Computed properties of Li2Nb3S6Te (Amm2)

This crystal was built from Ag2Nb3S6Te (Amm2) by replacing Ag by Li.

How was it computed?
We optimised the atoms and lattice with plane-wave PBEsol in VASP, keeping the symmetry. For comparison we relaxed it with the machine-learned potential PET-OMAD-S.

Computing times, on virtual CPUs of a shared Intel Xeon server
Method | k-points | One run
PBEsol (VASP) | 4×6×6 | 3.5 min on 2 CPUs
PET-OMAD-S | n/a | under 1 s on 1 CPU
One run is the wall time to compute the 12-atom cell from scratch, at fixed geometry with those k-points, plus any analysis of its bands, orbitals and charges, which differs between methods.

The formation energy's elemental references include the S8 molecule. The density of states is a broadened average over interpolated bands, and can be 20% or more from the value at the Fermi level itself.

Where are the atoms?
The crystal is orthorhombic (Amm2). Its primitive cell in extended XYZ format, in Å:
12
Lattice="-8.1401 0 0 0 -4.9364 2.8564 0 4.9364 2.8564" pbc="T T T"
S -5.657 -1.647 3.075
S -2.483 1.647 3.075
S -2.483 -1.647 3.075
S -5.657 1.647 3.075
S -2.589 0 0.221
S -5.551 0 0.221
Nb -4.07 -3.258 2.102
Nb -4.07 3.258 2.102
Nb -4.07 0 2.164
Li 0 1.67 2.78
Li 0 -1.67 2.78
Te 0 0 0.219

What does the calculation predict?
Method | Formation energy (eV/atom) | Volume per atom (Å³) | Bulk modulus (GPa) | Density of states within 0.4 eV of E_F (states/eV per atom)
PBEsol | −1.182 | 19.13 | n/a | 0.33
PET-OMAD-S | −1.184 | 19.19 | 63 | n/a

It has no band gap in PBEsol, and the states at the Fermi level are mainly Nb d.

What is known of its stability?
At 0 K, PET-OMAD-S finds a vibration that is very soft or unstable.